Ir2Co3Ni3 (Pmn21)

Ir2Co3Ni3 was derived from IrCo3 (Imm2) by making a 2 + 2 superlattice of Co and Ni (100) planes ({11-20} on the underlying hexagonal axes).

Method
Our DFT code relaxed the cell in r2SCAN, with our DFT code's soft PAW datasets, plane waves to 500 eV, Gaussian smearing of 0.1 eV. That geometry also served for the hybrid HSE06 (our DFT code). A copy was also relaxed with PBEsol (our DFT code).

Computing times, on virtual CPUs of a shared AMD EPYC server
Method | k-points | One run
r2SCAN (our DFT code) | 7×6×4 | 3.6 min on 2 CPUs
r2SCAN (GPAW) | 7×6×4 | not given
PBEsol (our DFT code) | 7×6×4 | 1.9 min on 2 CPUs
HSE06 (our DFT code) | 7×6×4 | 4.3 min on 16 CPUs
HSE12s (our DFT code) | 7×6×4 | 8.4 min on 16 CPUs
PBEsol+DMFT (w2dynamics) | 8×8×4 | not given
One run is the wall time to compute the 16-atom cell from scratch, at fixed geometry with those k-points, plus any analysis of its bands, orbitals and charges, which differs between methods. DMFT's k-points and times are for primitive cells, which can have fewer atoms, and one run covers its bands and all the iterations of its loop.

r2SCAN tends to overstate a metal's moments. HSE06 tends to make a metal's bands too wide and its moments too large, so a GGA is often nearer to measurement. The density of states is a broadened average over interpolated bands, and can be 20% or more from the value at the Fermi level itself. The spins were started parallel, and another order may lie lower.

Structure
data_Ir2Co3Ni3
_symmetry_space_group_name_H-M 'Pmn21'
_symmetry_Int_Tables_number 31
_cell_length_a 8.205
_cell_length_b 5.229
_cell_length_c 4.378
_cell_angle_alpha 90
_cell_angle_beta 90
_cell_angle_gamma 90
loop_
_atom_site_label
_atom_site_fract_x
_atom_site_fract_y
_atom_site_fract_z
Ni1 0 0.8773 0.0026
Co1 0 0.3765 0.0052
Ni2 0.2463 0.1243 0.1605
Co2 0.2463 0.6246 0.1562
Ir1 0 0.1245 0.5061
Ir2 0 0.6286 0.5084

Properties
Method | Formation energy (eV/atom) | Spin moment per atom (μB) | Volume per atom (Å³) | Density of states within 0.4 eV of E_F (states/eV per atom)
r2SCAN | −0.001 | 1.12 | 11.74 | 0.93
HSE06 | n/a | 1.37 | n/a | 0.31
PBEsol | 0.018 | 0.95 | 11.51 | 1.23

It has no band gap in r2SCAN, and the states at the Fermi level are mainly Ni d, Co d and Ir d. It has none in HSE06 or HSE12s either. Dynamical mean-field theory (PBEsol+DMFT in w2dynamics; U = 7.3 eV and J = 0.88 eV on Co d; U = 8.5 eV and J = 0.93 eV on Ni d) describes the paramagnet at 600 K. Such results depend on U and J. The paramagnet is a Fermi liquid. It has a mass enhancement of 2.1 and unscreened d moments of up to 0.9 μB.

Stability
At 0 K, the machine-learned potential SevenNet-0 finds no imaginary vibration in a supercell of 64 atoms.